Computed properties of CaZn3PS2Cl (Immm)

CaZn3PS2Cl was built from Ca4AsS2Cl (I4/mmm) by replacing As by P, then replacing 75% of the Ca by Zn in an ordered pattern.

Structure relaxed by r2SCAN in the program VASP. Relaxed separately: PBEsol (VASP) and the machine-learned potential SevenNet-0.

Computing times, on virtual CPUs of a shared Intel Xeon server
Method | k-points | One run
r2SCAN (VASP) | 9×9×9 | not given
r2SCAN (GPAW) | 9×9×9 | 13 min on 8 CPUs
PBEsol (VASP) | 9×9×9 | not given
SevenNet-0 | n/a | under 1 s on 1 CPU
One run is the wall time to compute the 8-atom cell from scratch, at fixed geometry with those k-points, plus any analysis of its bands, orbitals and charges, which differs between methods.

A machine-learned potential finds that this structure, once disturbed, distorts and gains at least 166 meV per atom. The formation energy's elemental references include orthorhombic P and the S8 molecule.

data_CaZn3PS2Cl
_symmetry_space_group_name_H-M 'Immm'
_symmetry_Int_Tables_number 71
_cell_length_a 5.115
_cell_length_b 5.523
_cell_length_c 10.818
_cell_angle_alpha 90
_cell_angle_beta 90
_cell_angle_gamma 90
loop_
_atom_site_label
_atom_site_fract_x
_atom_site_fract_y
_atom_site_fract_z
S1 0.5 0 0.2363
Cl1 0 0 0.5
Zn1 0.5 0 0
Ca1 0 0.5 0
Zn2 0 0 0.2175
P1 0 0 0

Ca has 2 Cl at 2.56, 2 P at 2.76 and 2 S at 2.85 Å.

At 0 K, SevenNet-0 finds it unstable, with imaginary vibration at the zone centre (down to 162i cm⁻¹).

Property | r2SCAN | PBEsol | SevenNet-0
Formation energy (eV/atom) | −0.879 | −0.734 | −0.769
Volume per atom (Å³) | 19.10 | 18.49 | 20.26

It has no band gap in r2SCAN.